Relaxed structures: Ni2HfSi

Films of Ni2HfSi with (001) faces were cut to different thicknesses. Each has the bulk's composition, and bare surfaces. Indices refer to the conventional cell of the ordered crystal (Pmma). The in-plane lattice was held at the bulk's, and all atoms relaxed.

The (001) surface of Ni2HfSi (Pmma), 6.0 Å film, relaxed in r2SCAN (VASP):
8
Lattice="4.6654 0 0 0 3.7697 0 0 0 17.4938" pbc="T T F"
Ni 2.041 0 6.651
Hf 4.374 1.885 6.81
Ni 2.041 1.885 8.112
Si 0.875 0 8.747
Si 3.207 0 8.747
Ni 4.374 1.885 9.382
Hf 2.041 1.885 10.684
Ni 4.374 0 10.843

The (001) surface of Ni2HfSi (Pmma), 6.0 Å film, relaxed in PBEsol (VASP):
8
Lattice="4.6579 0 0 0 3.7684 0 0 0 17.4938" pbc="T T F"
Ni 2.038 0 6.653
Hf 4.367 1.884 6.817
Ni 2.038 1.884 8.109
Si 0.873 0 8.747
Si 3.202 0 8.747
Ni 4.367 1.884 9.385
Hf 2.038 1.884 10.677
Ni 4.367 0 10.841

The (001) surface of Ni2HfSi (Pmma), 12.1 Å film, relaxed in r2SCAN (VASP):
16
Lattice="4.6654 0 0 0 3.7697 0 0 0 23.524" pbc="T T F"
Ni 2.041 0 6.63
Hf 4.374 1.885 6.792
Ni 2.041 1.885 8.082
Si 0.873 0 8.755
Si 3.209 0 8.755
Ni 4.374 1.885 9.35
Hf 2.041 1.885 10.742
Ni 4.374 0 10.966
Ni 2.041 0 12.558
Hf 4.374 1.885 12.782
Ni 2.041 1.885 14.174
Si 0.877 0 14.769
Si 3.206 0 14.769
Ni 4.374 1.885 15.442
Hf 2.041 1.885 16.732
Ni 4.374 0 16.894

The (001) surface of Ni2HfSi (Pmma), 12.1 Å film, relaxed in PBEsol (VASP):
16
Lattice="4.6579 0 0 0 3.7684 0 0 0 23.524" pbc="T T F"
Ni 2.038 0 6.653
Hf 4.367 1.884 6.817
Ni 2.038 1.884 8.1
Si 0.871 0 8.774
Si 3.204 0 8.774
Ni 4.367 1.884 9.377
Hf 2.038 1.884 10.753
Ni 4.367 0 10.982
Ni 2.038 0 12.542
Hf 4.367 1.884 12.771
Ni 2.038 1.884 14.147
Si 0.875 0 14.75
Si 3.2 0 14.75
Ni 4.367 1.884 15.424
Hf 2.038 1.884 16.707
Ni 4.367 0 16.871

The (001) surface of Ni2HfSi (Pmma), 18.1 Å film, relaxed in r2SCAN (VASP):
24
Lattice="4.6654 0 0 0 3.7697 0 0 0 29.5542" pbc="T T F"
Ni 2.041 0 6.599
Hf 4.374 1.885 6.761
Ni 2.041 1.885 8.05
Si 0.873 0 8.723
Si 3.209 0 8.723
Ni 4.374 1.885 9.317
Hf 2.041 1.885 10.717
Ni 4.374 0 10.938
Ni 2.041 0 12.52
Hf 4.374 1.885 12.758
Ni 2.041 1.885 14.139
Si 0.875 0 14.777
Si 3.207 0 14.777
Ni 4.374 1.885 15.415
Hf 2.041 1.885 16.796
Ni 4.374 0 17.034
Ni 2.041 0 18.616
Hf 4.374 1.885 18.837
Ni 2.041 1.885 20.237
Si 0.877 0 20.831
Si 3.206 0 20.831
Ni 4.374 1.885 21.504
Hf 2.041 1.885 22.793
Ni 4.374 0 22.955

The (001) surface of Ni2HfSi (Pmma), 18.1 Å film, relaxed in PBEsol (VASP):
24
Lattice="4.6579 0 0 0 3.7684 0 0 0 29.5542" pbc="T T F"
Ni 2.038 0 6.652
Hf 4.367 1.884 6.817
Ni 2.038 1.884 8.098
Si 0.872 0 8.772
Si 3.204 0 8.772
Ni 4.367 1.884 9.372
Hf 2.038 1.884 10.755
Ni 4.367 0 10.981
Ni 2.038 0 12.528
Hf 4.367 1.884 12.771
Ni 2.038 1.884 14.134
Si 0.873 0 14.777
Si 3.202 0 14.777
Ni 4.367 1.884 15.42
Hf 2.038 1.884 16.783
Ni 4.367 0 17.026
Ni 2.038 0 18.573
Hf 4.367 1.884 18.799
Ni 2.038 1.884 20.182
Si 0.875 0 20.782
Si 3.201 0 20.782
Ni 4.367 1.884 21.456
Hf 2.038 1.884 22.737
Ni 4.367 0 22.902
